Relaxed structures: HfSnPtSe6

Sheets with different numbers of (0001) layers were taken from layered HfSnPtSe6, stacked as in the bulk. Each sheet stands free in vacuum, and its atoms and in-plane lattice relaxed.

HfSnPtSe6 (R3), relaxed in rVV10:
{"group": "R3", "cell": {"a": 6.621, "c": 18.132}, "sites": [["Hf", "3a", 0, 0, 0.3307], ["Pt", "3a", 0, 0, 0.9997], ["Se", "9b", 0.0111, 0.6928, 0.0851], ["Se", "9b", 0.0186, 0.3518, 0.5816], ["Sn", "3a", 0, 0, 0.6696]]}

A sheet of HfSnPtSe6 (R3), 1 layer, relaxed in r2SCAN+D3(BJ):
9
Lattice="6.4661 0 0 -3.233 5.5998 0 0 0 16.0862" pbc="T T F"
Se -1.005 1.756 6.522
Se 2.214 3.852 6.522
Se -1.21 5.592 6.522
Pt 0 0 8.043
Sn 3.233 1.867 8.043
Hf 0 3.733 8.043
Se 1.005 1.756 9.564
Se -2.214 3.852 9.564
Se 1.21 5.592 9.564

A sheet of HfSnPtSe6 (R3), 1 layer, relaxed in rVV10:
9
Lattice="6.5779 0 0 -3.289 5.6966 0 0 0 16.0862" pbc="T T F"
Se -1.007 1.798 6.49
Se 2.235 3.925 6.49
Se -1.228 5.67 6.49
Pt 0 0 8.043
Sn 3.289 1.899 8.043
Hf 0 3.798 8.043
Se 1.007 1.798 9.597
Se -2.235 3.925 9.597
Se 1.228 5.67 9.597

A sheet of HfSnPtSe6 (R3), 2 layers, relaxed in r2SCAN+D3(BJ):
18
Lattice="6.4689 0 0 -3.2345 5.6022 0 0 0 22.1296" pbc="T T F"
Se -0.996 1.76 6.446
Se 2.208 3.86 6.446
Se -1.213 5.585 6.446
Sn 3.234 1.867 7.946
Pt 0 0 7.969
Hf 0 3.735 7.983
Se 4.439 0.004 9.485
Se 1.018 1.756 9.485
Se 4.246 3.842 9.485
Se -1.029 1.992 12.646
Se 2.024 3.715 12.646
Se -0.995 5.498 12.646
Sn 0 0 14.151
Hf 3.234 1.867 14.177
Pt 0 3.735 14.165
Se 1.012 1.981 15.683
Se -2.025 3.735 15.683
Se 1.013 5.488 15.683

A sheet of HfSnPtSe6 (R3), 2 layers, relaxed in rVV10:
18
Lattice="6.5972 0 0 -3.2986 5.7133 0 0 0 22.1296" pbc="T T F"
Se -0.999 1.803 6.471
Se 2.236 3.947 6.471
Se -1.237 5.677 6.471
Pt 0 0 8.029
Sn 3.299 1.904 8.001
Hf 0 3.809 8.024
Se 1.025 1.807 9.57
Se -2.246 3.923 9.57
Se 1.222 5.697 9.57
Se -1.087 2.048 12.56
Se 2.068 3.748 12.56
Se -0.981 5.63 12.56
Sn 0 0 14.062
Pt 0 3.809 14.106
Hf 3.299 1.904 14.172
Se 1.035 2.02 15.658
Se -2.067 3.807 15.658
Se 1.031 5.6 15.658

A sheet of HfSnPtSe6 (R3), 3 layers, relaxed in r2SCAN+D3(BJ):
27
Lattice="6.4708 0 0 -3.2354 5.6039 0 0 0 28.1729" pbc="T T F"
Se -0.996 1.76 6.393
Se 2.209 3.861 6.393
Se -1.213 5.586 6.393
Pt 0 0 7.914
Sn 3.235 1.868 7.892
Hf 0 3.736 7.928
Se 4.441 0.004 9.429
Se 1.018 1.756 9.429
Se 4.247 3.844 9.429
Se -1.037 2 12.57
Se 2.022 3.706 12.57
Se -0.985 5.502 12.57
Sn 0 0 14.052
Hf 3.235 1.868 14.118
Pt 0 3.736 14.091
Se 1.005 1.97 15.603
Se -2.032 3.749 15.603
Se 1.027 5.489 15.603
Se 2.206 0.125 18.744
Se 5.26 1.848 18.744
Se 2.24 3.631 18.744
Sn 0 3.736 20.248
Hf 0 0 20.275
Pt 3.235 1.868 20.263
Se 4.248 0.114 21.78
Se 1.21 1.868 21.78
Se 4.248 3.622 21.78

A sheet of HfSnPtSe6 (R3), 3 layers, relaxed in rVV10:
27
Lattice="6.6045 0 0 -3.3022 5.7197 0 0 0 28.1729" pbc="T T F"
Se -1.001 1.805 6.465
Se 2.24 3.95 6.465
Se -1.239 5.685 6.465
Pt 0 0 8.022
Sn 3.302 1.907 7.998
Hf 0 3.813 8.011
Se 1.024 1.809 9.561
Se -2.248 3.929 9.561
Se 1.224 5.702 9.561
Se -1.088 2.057 12.539
Se 2.065 3.749 12.539
Se -0.977 5.634 12.539
Sn 0 0 14.029
Hf 3.302 1.907 14.138
Pt 0 3.813 14.093
Se 1.037 2.01 15.634
Se -2.08 3.816 15.634
Se 1.043 5.613 15.634
Se 2.214 0.145 18.613
Se 5.372 1.844 18.613
Se 2.321 3.73 18.613
Sn 0 3.813 20.108
Hf 0 0 20.229
Pt 3.302 1.907 20.156
Se 4.338 0.116 21.707
Se 1.234 1.905 21.707
Se 4.335 3.699 21.707
